Relaxed structures: SrVO3

In SrVO3, every Sr atom was replaced by Ca, Ba or Pb. Each began in the structure of SrVO3, and the atoms and the lattice relaxed within its symmetry.

SrVO3 (Pm-3m), spin-polarized, unstable to distortion according to a learned potential, relaxed in PBEsol (GPAW):
{"group": "Pm-3m", "cell": {"a": 3.824}, "sites": [["O", "3c", 0, 0.5, 0.5], ["Sr", "1a", 0, 0, 0], ["V", "1b", 0.5, 0.5, 0.5]]}

CaVO3 (Pm-3m), spin-polarized, unstable to distortion according to a learned potential, relaxed in PBEsol (GPAW):
{"group": "Pm-3m", "cell": {"a": 3.768}, "sites": [["Ca", "1a", 0, 0, 0], ["O", "3c", 0, 0.5, 0.5], ["V", "1b", 0.5, 0.5, 0.5]]}

BaVO3 (Pm-3m), spin-polarized, unstable to distortion according to a learned potential, relaxed in PBEsol (GPAW):
{"group": "Pm-3m", "cell": {"a": 3.915}, "sites": [["Ba", "1a", 0, 0, 0], ["O", "3c", 0, 0.5, 0.5], ["V", "1b", 0.5, 0.5, 0.5]]}

PbVO3 (Pm-3m), spin-polarized, unstable to distortion according to a learned potential, relaxed in PBEsol (GPAW):
{"group": "Pm-3m", "cell": {"a": 3.855}, "sites": [["O", "3c", 0, 0.5, 0.5], ["Pb", "1a", 0, 0, 0], ["V", "1b", 0.5, 0.5, 0.5]]}

CaVO3 (Pm-3m), held on the lattice of SrVO3, spin-polarized, relaxed in PBEsol (GPAW):
{"group": "Pm-3m", "cell": {"a": 3.824}, "sites": [["Ca", "1a", 0, 0, 0], ["O", "3c", 0, 0.5, 0.5], ["V", "1b", 0.5, 0.5, 0.5]]}
